Computed properties of HfSn3S2Se6 (P3m1)

The starting structure is that of SnSe2 (P-3m1), with 1/4 of the Sn replaced by Hf and 1/4 of the Se replaced by S in one ordered arrangement.

Method
VASP relaxed the cell in PBE+D3(BJ), with PBE PAW potentials (S, Se, Sn_d, Hf_pv), a 450 eV cutoff, Gaussian smearing of 0.02 eV. That geometry also served for the hybrid HSE06@PBE (GPAW). A copy was also relaxed with the machine-learned potential SevenNet-l3i5+D3(BJ).

Computing times, on virtual CPUs of a shared server
Method | k-points | One run
PBE+D3(BJ) (VASP) | 7×7×1 | not given
GLLB-SC (GPAW) | 7×7×1 | 2.2 min on 2 CPUs
HSE06@PBE (GPAW) | 4×4×1 | 1.8 min on 4 CPUs
SevenNet-l3i5+D3(BJ) | n/a | under 1 s on 1 CPU
One run is the wall time to compute the 12-atom cell from scratch, at fixed geometry with those k-points, plus any analysis of its bands, orbitals and charges, which differs between methods.

The HSE06@PBE k-mesh misses a band edge, which was reached by a step of 0.10 eV along the PBE+D3(BJ) bands. The formation energy's elemental references include the S8 molecule.

Structure
The crystal is trigonal (P3m1). Its primitive cell in extended XYZ format, in Å:
12
Lattice="-3.7697 0 0 1.8849 -3.2647 0 0 0 23.9744" pbc="T T T"
S 0 -2.176 16.371
S 0 -2.176 10.618
Se -1.885 -1.088 19.433
Se 0 -2.176 22.323
Se -1.885 -1.088 13.55
Se -1.885 -1.088 7.689
Se -1.885 -1.088 1.584
Se 0 -2.176 4.458
Sn 0 0 23.941
Sn 0 0 17.823
Sn 0 0 6.076
Hf 0 0 11.966

Properties
Property | PBE+D3(BJ) | HSE06@PBE | SevenNet-l3i5+D3(BJ)
Band gap (eV) | 0.56 | 1.20 | n/a
Formation energy (eV/atom) | −0.662 | n/a | −0.673
Volume per atom (Å³) | 24.59 | n/a | 24.88
Bulk modulus (GPa) | 35 | n/a | 33
Harmonic-mean electron mass (m_e) | 0.485 | n/a | n/a

In PBE+D3(BJ) the gap is indirect; the valence edge is mainly Se p; the conduction edge is mainly Se p and Sn s.

Stability
At 0 K, PBE+D3(BJ) finds no imaginary vibration at the zone centre.